Relaxed structures: ScPd2Cu

Films of ScPd2Cu with (100) faces were cut to different thicknesses. Each has the bulk's composition, and bare surfaces. Indices refer to the conventional cell of the ordered crystal (I4/mmm). On the tetragonal axes of the simpler crystal in which Sc and Cu aren't told apart, (100) is of the type {110}. The in-plane lattice was held at the bulk's, and all atoms relaxed.

ScPd2Cu (I4/mmm), relaxed in PBEsol:
{"group": "I4/mmm", "cell": {"a": 4.025, "c": 7.324}, "sites": [["Cu", "2b", 0, 0, 0.5], ["Pd", "4d", 0, 0.5, 0.25], ["Sc", "2a", 0, 0, 0]]}

ScPd2Cu (I4/mmm), relaxed in r2SCAN+SOC:
{"group": "I4/mmm", "cell": {"a": 4.068, "c": 7.327}, "sites": [["Cu", "2b", 0, 0, 0.5], ["Pd", "4d", 0, 0.5, 0.25], ["Sc", "2a", 0, 0, 0]]}

The (100) surface of ScPd2Cu (I4/mmm), 4.0 Å film, relaxed in r2SCAN:
8
Lattice="7.3258 0 0 0 4.0685 0 0 0 15.0124" pbc="T T F"
Sc 3.663 2.034 6.43
Pd 1.698 0 6.564
Pd 5.628 0 6.564
Cu 0 2.034 6.667
Cu 3.663 0 8.346
Pd 1.965 2.034 8.448
Pd 5.361 2.034 8.448
Sc 0 0 8.582

The (100) surface of ScPd2Cu (I4/mmm), 4.0 Å film, relaxed in PBEsol:
8
Lattice="7.3238 0 0 0 4.0248 0 0 0 15.0124" pbc="T T F"
Sc 3.662 2.012 6.428
Pd 1.69 0 6.581
Pd 5.634 0 6.581
Cu 0 2.012 6.681
Cu 3.662 0 8.331
Pd 1.972 2.012 8.431
Pd 5.352 2.012 8.431
Sc 0 0 8.584

The (100) surface of ScPd2Cu (I4/mmm), 4.0 Å film, relaxed in r2SCAN+SOC:
8
Lattice="7.327 0 0 0 4.0679 0 0 0 15.0124" pbc="T T F"
Sc 3.664 2.034 6.428
Pd 1.697 0 6.565
Pd 5.63 0 6.565
Cu 0 2.034 6.669
Cu 3.664 0 8.343
Pd 1.966 2.034 8.447
Pd 5.361 2.034 8.447
Sc 0 0 8.584

The (100) surface of ScPd2Cu (I4/mmm), 6.0 Å film, relaxed in r2SCAN:
12
Lattice="7.3258 0 0 0 4.0685 0 0 0 17.0248" pbc="T T F"
Cu 0 2.034 6.501
Sc 3.663 2.034 6.508
Pd 1.803 0 6.562
Pd 5.522 0 6.562
Sc 0 0 8.512
Cu 3.663 0 8.512
Pd 1.869 2.034 8.512
Pd 5.456 2.034 8.512
Pd 1.803 0 10.463
Pd 5.522 0 10.463
Cu 0 2.034 10.524
Sc 3.663 2.034 10.517

The (100) surface of ScPd2Cu (I4/mmm), 6.0 Å film, relaxed in PBEsol:
12
Lattice="7.3238 0 0 0 4.0248 0 0 0 17.0248" pbc="T T F"
Cu 0 2.012 6.528
Sc 3.662 2.012 6.514
Pd 1.801 0 6.586
Pd 5.523 0 6.586
Sc 0 0 8.512
Cu 3.662 0 8.512
Pd 1.882 2.012 8.512
Pd 5.442 2.012 8.512
Pd 1.801 0 10.439
Pd 5.523 0 10.439
Cu 0 2.012 10.497
Sc 3.662 2.012 10.511

The (100) surface of ScPd2Cu (I4/mmm), 6.0 Å film, relaxed in r2SCAN+SOC:
12
Lattice="7.327 0 0 0 4.0679 0 0 0 17.0248" pbc="T T F"
Cu 0 2.034 6.502
Sc 3.664 2.034 6.508
Pd 1.803 0 6.562
Pd 5.524 0 6.562
Sc 0 0 8.512
Cu 3.664 0 8.512
Pd 1.87 2.034 8.512
Pd 5.457 2.034 8.512
Pd 1.803 0 10.463
Pd 5.524 0 10.463
Cu 0 2.034 10.523
Sc 3.664 2.034 10.517

The (100) surface of ScPd2Cu (I4/mmm), 8.0 Å film, relaxed in r2SCAN:
16
Lattice="7.3258 0 0 0 4.0685 0 0 0 19.0372" pbc="T T F"
Cu 0 2.034 6.491
Sc 3.663 2.034 6.509
Pd 1.761 0 6.562
Pd 5.565 0 6.562
Cu 3.663 0 8.43
Pd 1.825 2.034 8.5
Pd 5.501 2.034 8.5
Sc 0 0 8.571
Pd 1.838 0 10.537
Pd 5.488 0 10.537
Sc 3.663 2.034 10.466
Cu 0 2.034 10.607
Sc 0 0 12.528
Cu 3.663 0 12.546
Pd 1.902 2.034 12.475
Pd 5.424 2.034 12.475

The (100) surface of ScPd2Cu (I4/mmm), 8.0 Å film, relaxed in PBEsol:
16
Lattice="7.3238 0 0 0 4.0248 0 0 0 19.0372" pbc="T T F"
Cu 0 2.012 6.526
Sc 3.662 2.012 6.528
Pd 1.761 0 6.596
Pd 5.563 0 6.596
Cu 3.662 0 8.443
Pd 1.834 2.012 8.511
Pd 5.49 2.012 8.511
Sc 0 0 8.577
Pd 1.828 0 10.526
Pd 5.496 0 10.526
Sc 3.662 2.012 10.46
Cu 0 2.012 10.594
Pd 1.901 2.012 12.441
Pd 5.423 2.012 12.441
Sc 0 0 12.51
Cu 3.662 0 12.511

The (100) surface of ScPd2Cu (I4/mmm), 8.0 Å film, relaxed in r2SCAN+SOC:
16
Lattice="7.327 0 0 0 4.0679 0 0 0 19.0372" pbc="T T F"
Cu 0 2.034 6.493
Sc 3.664 2.034 6.509
Pd 1.761 0 6.563
Pd 5.567 0 6.563
Cu 3.664 0 8.429
Pd 1.826 2.034 8.5
Pd 5.502 2.034 8.5
Sc 0 0 8.572
Pd 1.838 0 10.538
Pd 5.489 0 10.538
Sc 3.664 2.034 10.465
Cu 0 2.034 10.608
Sc 0 0 12.528
Cu 3.664 0 12.544
Pd 1.903 2.034 12.474
Pd 5.424 2.034 12.474

The (100) surface of ScPd2Cu (I4/mmm), 10.1 Å film, relaxed in r2SCAN:
20
Lattice="7.3258 0 0 0 4.0685 0 0 0 21.0495" pbc="T T F"
Pd 1.768 0 6.543
Pd 5.557 0 6.543
Cu 0 2.034 6.488
Sc 3.663 2.034 6.499
Cu 3.663 0 8.423
Sc 0 0 8.539
Pd 1.845 2.034 8.494
Pd 5.481 2.034 8.494
Pd 1.862 0 10.525
Pd 5.463 0 10.525
Cu 0 2.034 10.525
Sc 3.663 2.034 10.525
Sc 0 0 12.511
Cu 3.663 0 12.626
Pd 1.845 2.034 12.556
Pd 5.481 2.034 12.556
Pd 1.768 0 14.507
Pd 5.557 0 14.507
Cu 0 2.034 14.562
Sc 3.663 2.034 14.55

The (100) surface of ScPd2Cu (I4/mmm), 10.1 Å film, relaxed in PBEsol:
20
Lattice="7.3238 0 0 0 4.0248 0 0 0 21.0495" pbc="T T F"
Cu 0 2.012 6.534
Sc 3.662 2.012 6.526
Pd 1.767 0 6.589
Pd 5.557 0 6.589
Cu 3.662 0 8.445
Pd 1.852 2.012 8.515
Pd 5.472 2.012 8.515
Sc 0 0 8.561
Pd 1.86 0 10.525
Pd 5.463 0 10.525
Cu 0 2.012 10.525
Sc 3.662 2.012 10.525
Sc 0 0 12.488
Pd 1.852 2.012 12.534
Pd 5.472 2.012 12.534
Cu 3.662 0 12.605
Pd 1.767 0 14.46
Pd 5.557 0 14.46
Cu 0 2.012 14.516
Sc 3.662 2.012 14.524

The (100) surface of ScPd2Cu (I4/mmm), 10.1 Å film, relaxed in r2SCAN+SOC:
20
Lattice="7.327 0 0 0 4.0679 0 0 0 21.0495" pbc="T T F"
Pd 1.768 0 6.544
Pd 5.559 0 6.544
Cu 0 2.034 6.489
Sc 3.664 2.034 6.499
Cu 3.664 0 8.423
Sc 0 0 8.54
Pd 1.845 2.034 8.494
Pd 5.482 2.034 8.494
Pd 1.863 0 10.525
Pd 5.464 0 10.525
Cu 0 2.034 10.525
Sc 3.664 2.034 10.525
Sc 0 0 12.509
Cu 3.664 0 12.627
Pd 1.845 2.034 12.556
Pd 5.482 2.034 12.556
Pd 1.768 0 14.506
Pd 5.559 0 14.506
Cu 0 2.034 14.56
Sc 3.664 2.034 14.551
